Relaxed structures: HfV8Mo3

One point defect at a time was put into HfV8Mo3: V vacancy (site 1 of 4); Mo vacancy (next to 4 Mo and 12 V). The perfect cell has 36 atoms. Its lattice was held, and the atoms relaxed.

HfV8Mo3 (P3m1), relaxed in r2SCAN+SOC:
{"group": "P3m1", "cell": {"a": 5.011, "c": 8.056}, "sites": [["Hf", "1a", 0, 0, 0.0001], ["Mo", "1a", 0, 0, 0.62], ["Mo", "1c", "2/3", "1/3", 0.125], ["Mo", "1c", "2/3", "1/3", 0.502], ["V", "1b", "1/3", "2/3", 0.063], ["V", "1b", "1/3", "2/3", 0.5618], ["V", "3d", 0.1643, 0.3287, 0.3187], ["V", "3d", 0.5025, 0.0049, 0.8067]]}

A neutral V vacancy (site 1 of 4) in HfV8Mo3 (P3m1), 36-atom cell, relaxed in r2SCAN:
{"group": "P31m", "cell": {"a": 8.681, "c": 8.055}, "sites": [["Hf", "3c", 0, 0.6617, 0.9991], ["Mo", "3c", 0, 0.3317, 0.4992], ["Mo", "3c", 0, 0.3472, 0.8737], ["Mo", "3c", 0, 0.6707, 0.3788], ["V", "1a", 0, 0, 0.4384], ["V", "2b", "1/3", "2/3", 0.439], ["V", "2b", "1/3", "2/3", 0.9369], ["V", "3c", 0, 0.1641, 0.1748], ["V", "3c", 0, 0.839, 0.7015], ["V", "6d", 0.1629, 0.6692, 0.6793], ["V", "6d", 0.1632, 0.495, 0.1953]]}

A neutral V vacancy (site 1 of 4) in HfV8Mo3 (P3m1), 36-atom cell, relaxed in PBEsol:
{"group": "P31m", "cell": {"a": 8.63, "c": 7.974}, "sites": [["Hf", "3c", 0, 0.6626, 0.9995], ["Mo", "3c", 0, 0.3313, 0.4992], ["Mo", "3c", 0, 0.3463, 0.8734], ["Mo", "3c", 0, 0.6711, 0.3794], ["V", "1a", 0, 0, 0.4386], ["V", "2b", "1/3", "2/3", 0.4387], ["V", "2b", "1/3", "2/3", 0.9365], ["V", "3c", 0, 0.1644, 0.1749], ["V", "3c", 0, 0.8388, 0.7016], ["V", "6d", 0.1627, 0.669, 0.6796], ["V", "6d", 0.1628, 0.4948, 0.1947]]}

A neutral V vacancy (site 1 of 4) in HfV8Mo3 (P3m1), 36-atom cell, relaxed in r2SCAN+SOC:
{"group": "P31m", "cell": {"a": 8.679, "c": 8.056}, "sites": [["Hf", "3c", 0, 0.6616, 0.9992], ["Mo", "3c", 0, 0.3315, 0.4992], ["Mo", "3c", 0, 0.3471, 0.8737], ["Mo", "3c", 0, 0.6708, 0.3787], ["V", "1a", 0, 0, 0.4382], ["V", "2b", "1/3", "2/3", 0.439], ["V", "2b", "1/3", "2/3", 0.9369], ["V", "3c", 0, 0.1641, 0.1744], ["V", "3c", 0, 0.8389, 0.7017], ["V", "6d", 0.1629, 0.6692, 0.6794], ["V", "6d", 0.1632, 0.495, 0.1953]]}

A neutral Mo vacancy (next to 4 Mo and 12 V) in HfV8Mo3 (P3m1), 36-atom cell, relaxed in r2SCAN:
{"group": "P31m", "cell": {"a": 8.681, "c": 8.055}, "sites": [["Hf", "3c", 0, 0.333, 0.0005], ["Mo", "1a", 0, 0, 0.885], ["Mo", "2b", "1/3", "2/3", 0.5012], ["Mo", "2b", "1/3", "2/3", 0.8742], ["Mo", "3c", 0, 0.3398, 0.3795], ["V", "3c", 0, 0.4952, 0.6827], ["V", "3c", 0, 0.6622, 0.935], ["V", "3c", 0, 0.671, 0.4381], ["V", "3c", 0, 0.8358, 0.1891], ["V", "6d", 0.1644, 0.3325, 0.6788], ["V", "6d", 0.1678, 0.6637, 0.1957]]}

A neutral Mo vacancy (next to 4 Mo and 12 V) in HfV8Mo3 (P3m1), 36-atom cell, relaxed in PBEsol:
{"group": "P31m", "cell": {"a": 8.63, "c": 7.974}, "sites": [["Hf", "3c", 0, 0.333, 0.0005], ["Mo", "1a", 0, 0, 0.883], ["Mo", "2b", "1/3", "2/3", 0.5011], ["Mo", "2b", "1/3", "2/3", 0.8737], ["Mo", "3c", 0, 0.339, 0.38], ["V", "3c", 0, 0.4955, 0.6832], ["V", "3c", 0, 0.6629, 0.9348], ["V", "3c", 0, 0.6702, 0.4379], ["V", "3c", 0, 0.8363, 0.1899], ["V", "6d", 0.1638, 0.3319, 0.6793], ["V", "6d", 0.1681, 0.6636, 0.1951]]}

A neutral Mo vacancy (next to 4 Mo and 12 V) in HfV8Mo3 (P3m1), 36-atom cell, relaxed in r2SCAN+SOC:
{"group": "P31m", "cell": {"a": 8.679, "c": 8.056}, "sites": [["Hf", "3c", 0, 0.3329, 0.0005], ["Mo", "1a", 0, 0, 0.885], ["Mo", "2b", "1/3", "2/3", 0.5012], ["Mo", "2b", "1/3", "2/3", 0.8742], ["Mo", "3c", 0, 0.3396, 0.3794], ["V", "3c", 0, 0.4952, 0.6828], ["V", "3c", 0, 0.6623, 0.935], ["V", "3c", 0, 0.6708, 0.4381], ["V", "3c", 0, 0.8358, 0.1892], ["V", "6d", 0.1644, 0.3325, 0.6789], ["V", "6d", 0.1679, 0.6638, 0.1955]]}
